Relaxed structures: CaLa2InS

In CaLa2InS, every La atom was replaced by Y or Gd. Each began in the structure of CaLa2InS, and the atoms and the lattice relaxed within its symmetry.

CaLa2InS (P4/mmm), relaxed in BLYP+U (VASP):
{"group": "P4/mmm", "cell": {"a": 5.633, "c": 5.36}, "sites": [["Ca", "1a", 0, 0, 0], ["In", "1c", 0.5, 0.5, 0], ["La", "2e", 0, 0.5, 0.5], ["S", "1b", 0, 0, 0.5]]}

CaLa2InS (P4/mmm), relaxed in MS0 (VASP):
{"group": "P4/mmm", "cell": {"a": 5.527, "c": 5.314}, "sites": [["Ca", "1a", 0, 0, 0], ["In", "1c", 0.5, 0.5, 0], ["La", "2e", 0, 0.5, 0.5], ["S", "1b", 0, 0, 0.5]]}

CaLa2InS (P4/mmm), relaxed in WC (SIESTA):
{"group": "P4/mmm", "cell": {"a": 5.479, "c": 5.208}, "sites": [["Ca", "1a", 0, 0, 0], ["In", "1c", 0.5, 0.5, 0], ["La", "2e", 0, 0.5, 0.5], ["S", "1b", 0, 0, 0.5]]}

CaY2InS (P4/mmm), unstable to distortion according to a learned potential, relaxed in BLYP+U (VASP):
{"group": "P4/mmm", "cell": {"a": 5.277, "c": 5.281}, "sites": [["Ca", "1a", 0, 0, 0], ["In", "1c", 0.5, 0.5, 0], ["S", "1b", 0, 0, 0.5], ["Y", "2e", 0, 0.5, 0.5]]}

CaY2InS (P4/mmm), unstable to distortion according to a learned potential, relaxed in MS0 (VASP):
{"group": "P4/mmm", "cell": {"a": 5.205, "c": 5.242}, "sites": [["Ca", "1a", 0, 0, 0], ["In", "1c", 0.5, 0.5, 0], ["S", "1b", 0, 0, 0.5], ["Y", "2e", 0, 0.5, 0.5]]}

CaY2InS (P4/mmm), unstable to distortion according to a learned potential, relaxed in r2SCAN (VASP):
{"group": "P4/mmm", "cell": {"a": 5.198, "c": 5.206}, "sites": [["Ca", "1a", 0, 0, 0], ["In", "1c", 0.5, 0.5, 0], ["S", "1b", 0, 0, 0.5], ["Y", "2e", 0, 0.5, 0.5]]}

CaY2InS (P4/mmm), unstable to distortion according to a learned potential, relaxed in HSE06 (our DFT code):
{"group": "P4/mmm", "cell": {"a": 5.192, "c": 5.202}, "sites": [["Ca", "1a", 0, 0, 0], ["In", "1c", 0.5, 0.5, 0], ["S", "1b", 0, 0, 0.5], ["Y", "2e", 0, 0.5, 0.5]]}

CaY2InS (P4/mmm), unstable to distortion according to a learned potential, relaxed in WC (SIESTA):
{"group": "P4/mmm", "cell": {"a": 5.149, "c": 5.142}, "sites": [["Ca", "1a", 0, 0, 0], ["In", "1c", 0.5, 0.5, 0], ["S", "1b", 0, 0, 0.5], ["Y", "2e", 0, 0.5, 0.5]]}

CaGd2InS (P4/mmm), spin-polarized, not the ground state, unstable to distortion according to a learned potential, relaxed in BLYP+U (VASP):
{"group": "P4/mmm", "cell": {"a": 5.367, "c": 5.295}, "sites": [["Ca", "1a", 0, 0, 0], ["Gd", "2e", 0, 0.5, 0.5], ["In", "1c", 0.5, 0.5, 0], ["S", "1b", 0, 0, 0.5]]}

CaGd2InS (P4/mmm), spin-polarized, not the ground state, unstable to distortion according to a learned potential, relaxed in MS0 (VASP):
{"group": "P4/mmm", "cell": {"a": 5.257, "c": 5.253}, "sites": [["Ca", "1a", 0, 0, 0], ["Gd", "2e", 0, 0.5, 0.5], ["In", "1c", 0.5, 0.5, 0], ["S", "1b", 0, 0, 0.5]]}

CaGd2InS (P4/mmm), spin-polarized, not the ground state, unstable to distortion according to a learned potential, relaxed in r2SCAN (VASP):
{"group": "P4/mmm", "cell": {"a": 5.267, "c": 5.225}, "sites": [["Ca", "1a", 0, 0, 0], ["Gd", "2e", 0, 0.5, 0.5], ["In", "1c", 0.5, 0.5, 0], ["S", "1b", 0, 0, 0.5]]}

CaGd2InS (P4/mmm), spin-polarized, not the ground state, unstable to distortion according to a learned potential, relaxed in HSE06 (our DFT code):
{"group": "P4/mmm", "cell": {"a": 5.274, "c": 5.221}, "sites": [["Ca", "1a", 0, 0, 0], ["Gd", "2e", 0, 0.5, 0.5], ["In", "1c", 0.5, 0.5, 0], ["S", "1b", 0, 0, 0.5]]}

CaY2InS (P4/mmm), held on the lattice of CaLa2InS, relaxed in PBEsol (our DFT code):
{"group": "P4/mmm", "cell": {"a": 5.468, "c": 5.212}, "sites": [["Ca", "1a", 0, 0, 0], ["In", "1c", 0.5, 0.5, 0], ["S", "1b", 0, 0, 0.5], ["Y", "2e", 0, 0.5, 0.5]]}

CaY2InS (P4/mmm), held on the lattice of CaLa2InS, relaxed in BLYP+U (VASP):
{"group": "P4/mmm", "cell": {"a": 5.633, "c": 5.36}, "sites": [["Ca", "1a", 0, 0, 0], ["In", "1c", 0.5, 0.5, 0], ["S", "1b", 0, 0, 0.5], ["Y", "2e", 0, 0.5, 0.5]]}

CaY2InS (P4/mmm), held on the lattice of CaLa2InS, relaxed in MS0 (VASP):
{"group": "P4/mmm", "cell": {"a": 5.527, "c": 5.314}, "sites": [["Ca", "1a", 0, 0, 0], ["In", "1c", 0.5, 0.5, 0], ["S", "1b", 0, 0, 0.5], ["Y", "2e", 0, 0.5, 0.5]]}

CaY2InS (P4/mmm), held on the lattice of CaLa2InS, relaxed in r2SCAN (VASP):
{"group": "P4/mmm", "cell": {"a": 5.539, "c": 5.288}, "sites": [["Ca", "1a", 0, 0, 0], ["In", "1c", 0.5, 0.5, 0], ["S", "1b", 0, 0, 0.5], ["Y", "2e", 0, 0.5, 0.5]]}

CaY2InS (P4/mmm), held on the lattice of CaLa2InS, relaxed in HSE06 (our DFT code):
{"group": "P4/mmm", "cell": {"a": 5.535, "c": 5.28}, "sites": [["Ca", "1a", 0, 0, 0], ["In", "1c", 0.5, 0.5, 0], ["S", "1b", 0, 0, 0.5], ["Y", "2e", 0, 0.5, 0.5]]}
